Crystal record: Ta4CrC5 (R-3m)

This crystal was modelled from Ta4WC5 (R-3m) by replacing W by Mo, then replacing Mo by Cr.

PBEsol: plane-wave DFT (VASP), gave the structure
SevenNet-l3i5: machine-learned potential, relaxed for itself
LDA: plane-wave DFT (Quantum ESPRESSO), at the PBEsol geometry

Computing times, on virtual CPUs of a shared server
Method | k-points | One run
PBEsol (VASP) | 11×11×11 | not given
LDA (Quantum ESPRESSO) | 11×11×11 | 12 min on 16 CPUs
SevenNet-l3i5 | n/a | 1 s on 1 CPU
One run is the wall time to compute the 10-atom cell from scratch, at fixed geometry with those k-points, plus any analysis of its bands, orbitals and charges, which differs between methods.

The density of states is a broadened average over interpolated bands, and can be 20% or more from the value at the Fermi level itself. The formation energy's elemental references include diamond-cubic C. The spins were started parallel, and another order may lie lower.

Trigonal, R-3m (No. 166, hexagonal axes), with a = 3.125 Å, c = 37.223 Å
C 6c (0, 0, 0.4027), 3a (0, 0, 0), 6c (0, 0, 0.1957)
Ta 6c (0, 0, 0.1046), 6c (0, 0, 0.2994)
Cr 3b (0, 0, 1/2)

Property | Method and value
Formation energy (eV/atom) | PBEsol gives −0.498, SevenNet-l3i5 gives −0.458
Spin moment per atom (μB) | PBEsol gives 0.17, LDA gives 0.00
Volume per atom (Å³) | PBEsol gives 10.49, SevenNet-l3i5 gives 10.80
Bulk modulus (GPa) | SevenNet-l3i5 gives 285
Density of states at E_F (states/eV per atom) | PBEsol gives 0.36, LDA gives 0.63

It has no band gap in PBEsol, and the states at the Fermi level are mainly Ta d and Cr d.

At 0 K, SevenNet-l3i5 finds it unstable, with imaginary vibration in a supercell of 40 atoms (down to 105i cm⁻¹).